Computed properties of CsHgIBr2 (P4/mmm)

This crystal was modelled from CsPbCl3 (Pm-3m) by replacing 33.3% of the Cl by I in an ordered pattern, then replacing Cl by Br, then replacing Pb by Hg.

Method
Structure relaxed by r2SCAN in the program VASP. Relaxed separately: PBE (VASP) and the machine-learned potential PET-OMAD-S.

Computing times, on virtual CPUs of a shared server
Method | k-points | One run
r2SCAN (VASP) | 6×6×6 | not given
r2SCAN (GPAW) | 6×6×6 | 3.4 min on 4 CPUs
PBE (VASP) | 6×6×6 | not given
r2SCAN+D3(BJ) (GPAW) | 6×6×6 | 6.2 min on 2 CPUs
HSE06 (VASP) | 3×3×3 | not given
PET-OMAD-S | n/a | under 1 s on 1 CPU
One run is the wall time to compute the 5-atom cell from scratch, at fixed geometry with those k-points, plus any analysis of its bands, orbitals and charges, which differs between methods.

A machine-learned potential finds that this structure, once disturbed, distorts and gains at least 56 meV per atom. The density of states is a broadened average over interpolated bands, and can be 20% or more from the value at the Fermi level itself. The formation energy's elemental references include the Br2 molecule and the I2 molecule.

Structure
{"space_group": "P4/mmm (No. 123)", "abc_angstrom": [5.682, 5.682, 5.893], "angles": [90, 90, 90], "sites": [["I", "1c", 0.5, 0.5, 0], ["Br", "2e", 0, 0.5, 0.5], ["Cs", "1a", 0, 0, 0], ["Hg", "1d", 0.5, 0.5, 0.5]]}

Properties
Property | r2SCAN | PBE | PET-OMAD-S
Formation energy (eV/atom) | −1.185 | −1.003 | −1.053
Volume per atom (Å³) | 38.05 | 39.47 | 36.42
Bulk modulus (GPa) | n/a | 21 | 25
Density of states at E_F (states/eV per atom) | 0.12 | 0.16 | n/a
Shear modulus (GPa) | n/a | 8 | 11
Debye temperature from elasticity (K) | n/a | 119 | 140
Highest phonon at Γ (cm⁻¹) | n/a | 114 | 142

It has no band gap in r2SCAN, and the states at the Fermi level are mainly Br p and I p.

Stability
At 0 K, PBE finds no imaginary vibration at the zone centre, though PET-OMAD-S finds it unstable, with imaginary vibration in a supercell of 40 atoms (down to 64i cm⁻¹).